RuRhAuAl (F-43m)

RuRhAuAl was derived from RuRhAgAl (F-43m; itself made from RuNiAl2 by substitution) by replacing Ag by Au.

How was it computed?
The geometry is from PBEsol (our DFT code, 420 eV cutoff) under symmetry constraints. Values from the machine-learned potential PET-OMat-S follow a separate relaxation.

Computing times, on virtual CPUs of a shared Intel Xeon (Granite Rapids) server
Method | k-points | One run
PBEsol (our DFT code) | 10×10×10 | 24 s on 1 CPU
r2SCAN (VASP) | 10×10×10 | not given
PET-OMat-S | n/a | under 1 s on 1 CPU
One run is the wall time to compute the 4-atom cell from scratch, at fixed geometry with those k-points, plus any analysis of its bands, orbitals and charges, which differs between methods.

A machine-learned potential finds that this structure, once disturbed, distorts and gains at least 25 meV per atom. The density of states is a broadened average over interpolated bands, and can be 20% or more from the value at the Fermi level itself. The Fermi velocity is from interpolated bands, which at times puts it 10 to 20% too low.

Where are the atoms?
The crystal is cubic (F-43m). Its primitive cell in extended XYZ format, in Å:
4
Lattice="0 3.0682 3.0682 3.0682 0 3.0682 3.0682 3.0682 0" pbc="T T T"
Al 1.534 1.534 1.534
Ru 3.068 3.068 3.068
Rh 0 0 0
Au 4.602 4.602 4.602

What does the calculation predict?
Property | PBEsol | PET-OMat-S
Formation energy (eV/atom) | −0.127 | −0.135
Volume per atom (Å³) | 14.44 | 14.97
Bulk modulus (GPa) | 222 | 192
Density of states at E_F (states/eV per atom) | 1.20 | n/a
Shear modulus (GPa) | 42 | 30
Highest phonon at Γ (cm⁻¹) | 256 | 240
Mean Fermi velocity (10⁵ m/s) | 2.6 | n/a

It has no band gap in PBEsol, and the states at the Fermi level are mainly Ru d and Rh d.

What is known of its stability?
At 0 K, PBEsol finds no imaginary vibration at the zone centre, though PET-OMat-S finds it unstable, with imaginary vibration in a supercell of 32 atoms (down to 45i cm⁻¹).